Relaxed structures: Sr2SbBr

Films of Sr2SbBr were cut with (001), (100), (110) or (101) faces. Each has the bulk's composition, and bare surfaces. Indices refer to the conventional cell of the ordered crystal (I41/amd). On the cubic axes of the simpler crystal in which Br and Sb aren't told apart, (001) is of the type {100}, (100) is of the type {100}, (110) is of the type {110} and (101) is of the type {210}. The in-plane lattice was held at the bulk's, and all atoms relaxed.

Sr2SbBr (I41/amd), relaxed in r2SCAN+SOC:
{"group": "I4_1/amd", "origin": 2, "cell": {"a": 6.554, "c": 13.617}, "sites": [["Br", "4a", 0, 0.25, 0.875], ["Sb", "4b", 0, 0.25, 0.375], ["Sr", "8e", 0, 0.25, 0.1373]]}

The (001) surface of Sr2SbBr (I41/amd), 10.0 Å film, relaxed in HSE06:
12
Lattice="6.5494 0 0 0 6.5494 0 0 0 19.8987" pbc="T T F"
Sb 0 0 6.331
Sr 3.275 0 6.556
Sr 0 3.275 6.734
Br 3.275 3.275 6.803
Sr 0 0 9.662
Br 3.275 0 9.949
Sb 0 3.275 9.949
Sr 3.275 3.275 10.237
Br 0 0 13.096
Sr 0 3.275 13.165
Sr 3.275 0 13.343
Sb 3.275 3.275 13.567

The (001) surface of Sr2SbBr (I41/amd), 10.0 Å film, relaxed in PBEsol:
12
Lattice="6.473 0 0 0 6.473 0 0 0 19.8987" pbc="T T F"
Sb 0 0 6.419
Sr 3.236 0 6.66
Sr 0 3.236 6.774
Br 3.236 3.236 6.863
Sr 0 0 9.708
Br 3.236 0 9.949
Sb 0 3.236 9.949
Sr 3.236 3.236 10.191
Br 0 0 13.035
Sr 0 3.236 13.125
Sr 3.236 0 13.239
Sb 3.236 3.236 13.48

The (001) surface of Sr2SbBr (I41/amd), 10.0 Å film, relaxed in r2SCAN:
12
Lattice="6.5555 0 0 0 6.5555 0 0 0 19.8987" pbc="T T F"
Sb 0 0 6.345
Sr 3.278 0 6.576
Sr 0 3.278 6.735
Br 3.278 3.278 6.831
Sr 0 0 9.676
Br 3.278 0 9.949
Sb 0 3.278 9.949
Sr 3.278 3.278 10.223
Br 0 0 13.068
Sr 0 3.278 13.164
Sr 3.278 0 13.323
Sb 3.278 3.278 13.553

The (100) surface of Sr2SbBr (I41/amd), 9.7 Å film, relaxed in HSE06:
24
Lattice="6.5494 0 0 0 13.742 0 0 0 19.473" pbc="T T F"
Sb 3.275 0.126 6.388
Br 0 3.761 6.404
Br 3.275 6.545 6.404
Sb 0 10.18 6.388
Sr 3.275 10.639 6.437
Sr 0 13.41 6.437
Sr 3.275 3.284 6.586
Sr 0 7.022 6.586
Sr 3.275 0.18 9.736
Sb 3.275 3.446 9.736
Sr 0 3.617 9.736
Sr 3.275 6.69 9.736
Sb 0 6.86 9.736
Sr 0 10.127 9.736
Br 3.275 10.367 9.736
Br 0 13.682 9.736
Sr 3.275 3.284 12.887
Sr 0 7.022 12.887
Sr 3.275 10.639 13.036
Sr 0 13.41 13.036
Sb 3.275 0.126 13.085
Br 0 3.761 13.069
Br 3.275 6.545 13.069
Sb 0 10.18 13.085

The (100) surface of Sr2SbBr (I41/amd), 9.7 Å film, relaxed in PBEsol:
24
Lattice="6.473 0 0 0 13.3027 0 0 0 19.473" pbc="T T F"
Sb 3.236 0.101 6.44
Sb 0 9.876 6.44
Br 0 3.535 6.452
Br 3.236 6.442 6.452
Sr 3.236 10.204 6.48
Sr 0 13.076 6.48
Sr 3.236 3.214 6.623
Sr 0 6.763 6.623
Sr 3.236 0.12 9.736
Sr 0 3.416 9.736
Sb 3.236 3.351 9.736
Sb 0 6.626 9.736
Sr 3.236 6.561 9.736
Sr 0 9.857 9.736
Br 3.236 10.004 9.736
Br 0 13.276 9.736
Sr 3.236 3.214 12.85
Sr 0 6.763 12.85
Sb 3.236 0.101 13.033
Br 0 3.535 13.021
Br 3.236 6.442 13.021
Sb 0 9.876 13.033
Sr 3.236 10.204 12.993
Sr 0 13.076 12.993

The (100) surface of Sr2SbBr (I41/amd), 9.7 Å film, relaxed in r2SCAN:
24
Lattice="6.5555 0 0 0 13.6143 0 0 0 19.473" pbc="T T F"
Sb 3.278 0.117 6.391
Br 0 3.677 6.411
Br 3.278 6.533 6.411
Sb 0 10.094 6.391
Sr 3.278 10.497 6.429
Sr 0 13.328 6.429
Sr 3.278 3.267 6.585
Sr 0 6.943 6.585
Sr 3.278 0.156 9.736
Sb 3.278 3.419 9.736
Sr 0 3.546 9.736
Sr 3.278 6.665 9.736
Sb 0 6.792 9.736
Sr 0 10.054 9.736
Br 3.278 10.253 9.736
Br 0 13.572 9.736
Sr 3.278 3.267 12.887
Sr 0 6.943 12.887
Sr 3.278 10.497 13.044
Sr 0 13.328 13.044
Sb 3.278 0.117 13.082
Br 0 3.677 13.062
Br 3.278 6.533 13.062
Sb 0 10.094 13.082

The (110) surface of Sr2SbBr (I41/amd), 9.2 Å film, relaxed in HSE06:
16
Lattice="8.2856 -0.08 0 -3.035 7.7102 0 0 0 19.8656" pbc="T T F"
Sb 0 0 6.329
Br 2.625 3.815 6.494
Sr 5.73 1.753 6.68
Sr -0.479 5.877 6.68
Br 4.143 -0.04 8.632
Sr 1.207 2.05 8.563
Sr 4.044 5.58 8.563
Sb -1.517 3.855 8.86
Sb 2.625 3.815 11.006
Br 0 0 11.234
Sr 5.35 2.01 11.302
Sr -0.099 5.62 11.302
Sr 1.587 1.793 13.186
Sr 3.664 5.837 13.186
Br -1.517 3.855 13.371
Sb 4.143 -0.04 13.537

The (110) surface of Sr2SbBr (I41/amd), 9.2 Å film, relaxed in PBEsol:
16
Lattice="8.0741 0 0 -2.8847 7.5412 0 0 0 19.8656" pbc="T T F"
Sb 0 0 6.354
Br 2.595 3.771 6.548
Sr 5.516 1.833 6.703
Sr -0.326 5.708 6.703
Sr 1.226 1.969 8.604
Sr 3.964 5.572 8.604
Br 4.037 0 8.698
Sb -1.442 3.771 8.887
Sb 2.595 3.771 10.979
Br 0 0 11.168
Sr 5.263 1.969 11.262
Sr -0.073 5.572 11.262
Sr 1.479 1.833 13.163
Sr 3.711 5.708 13.163
Br -1.442 3.771 13.317
Sb 4.037 0 13.511

The (110) surface of Sr2SbBr (I41/amd), 9.2 Å film, relaxed in r2SCAN:
16
Lattice="8.2354 -0.0403 0 -2.9799 7.6775 0 0 0 19.8656" pbc="T T F"
Sb 0 0 6.326
Br 2.628 3.819 6.515
Sr 5.659 1.803 6.668
Sr -0.404 5.834 6.668
Sr 1.218 2.023 8.584
Sr 4.038 5.614 8.584
Br 4.118 -0.02 8.67
Sb -1.49 3.839 8.856
Sb 2.628 3.819 11.01
Br 0 0 11.196
Sr 5.335 2.003 11.282
Sr -0.08 5.634 11.282
Sr 1.541 1.824 13.197
Sr 3.714 5.814 13.197
Br -1.49 3.839 13.35
Sb 4.118 -0.02 13.54

The (101) surface of Sr2SbBr (I41/amd), 11.6 Å film, relaxed in r2SCAN+SOC:
16
Lattice="6.5543 0 0 -3.2772 7.5561 0 0 0 23.1859" pbc="T T F"
Br 0 4.326 6.558
Sr 3.277 4.346 6.727
Sb 3.277 1.449 7.794
Sr 0 1.437 8.054
Sr 0 6.141 9.203
Sb 3.277 6 9.413
Sr 3.277 3.008 10.752
Br 0 2.854 10.928
Br 0 7.433 12.258
Sr 3.277 7.279 12.434
Sb 3.277 4.288 13.773
Sr 0 4.147 13.983
Sr 3.277 1.295 15.132
Sb 0 1.282 15.392
Sr 3.277 5.942 16.459
Br 0 5.962 16.628
